PtNiCu2 (R-3m)

This crystal was derived from CoNiCu2 (R-3m; itself made from Ni by substitution) by replacing Co by Pt.

We optimised the atoms and lattice with plane-wave PBEsol in VASP, keeping the symmetry. For comparison we relaxed it with the machine-learned potential MACE-MPA-0.

Computing times, on virtual CPUs of a shared server
Method | k-points | One run
PBEsol (VASP) | 16×16×16 | 2.1 min on 2 CPUs
LAK (VASP) | 16×16×16 | 2.4 min on 8 CPUs
MACE-MPA-0 | n/a | under 1 s on 1 CPU
One run is the wall time to compute the 4-atom cell from scratch, at fixed geometry with those k-points, plus any analysis of its bands, orbitals and charges, which differs between methods.

The properties listed below are for a state with no moment on Ni. The plasma energy is the unscreened one, from the bands' slopes on the Fermi surface, which was sampled on a fine grid of its own, and not on the k-mesh. It is not the plasmon's energy, which is shifted by transitions between bands. Among metals that have been measured, Drude fits to optical data mostly come within 10% of such values for simple and noble metals. They are up to about 40% lower for transition metals and their compounds, and lower still for strongly correlated ones. The mean over directions is a root mean square, and can be far from the value in any one direction: here the values in the basal plane and along c differ by a factor of up to 1.5. Spin-orbit coupling can matter with Pt: in tests on metals with 5d elements, it lowered the plasma energy by 5% typically and 17% at most. The product ρλ of resistivity and mean free path follows from the Fermi surface alone, which was sampled on a fine grid of its own, and not on the k-mesh. It assumes one mean free path λ for all electrons, and gives neither ρ nor λ by itself. The smaller it is, the less resistivity a thin film's or wire's surfaces add. As a guide to real films it is rough: among metals that have been measured, fits to resistivity against thickness match it for some, and are larger for most, at times tenfold. The mean over directions is a harmonic one, and can be far from the value in any one direction: here the values in the basal plane and along c differ by a factor of up to 2.1. Spin-orbit coupling can matter with Pt: in tests on W and Pt, it raised ρλ by 10 to 25%.

Formation energy (eV/atom): PBEsol gives −0.021, MACE-MPA-0 gives −0.032
Volume per atom (Å³): PBEsol gives 12.29, MACE-MPA-0 gives 12.90
Drude plasma energy (mean over directions), in eV: PBEsol gives 5.88
Resistivity times mean free path, ρλ (mean over directions), in 10⁻¹⁶ Ω m²: PBEsol gives 8.12

It has no band gap in PBEsol, and the states at the Fermi level are mainly Ni d and Pt d.

At 0 K, MACE-MPA-0 finds no imaginary vibration in a supercell of 64 atoms.

Trigonal, R-3m (No. 166, hexagonal axes), with a = 2.621 Å, c = 24.790 Å
Pt 3a (0, 0, 0)
Ni 3b (0, 0, 1/2)
Cu 6c (0, 0, 0.2452)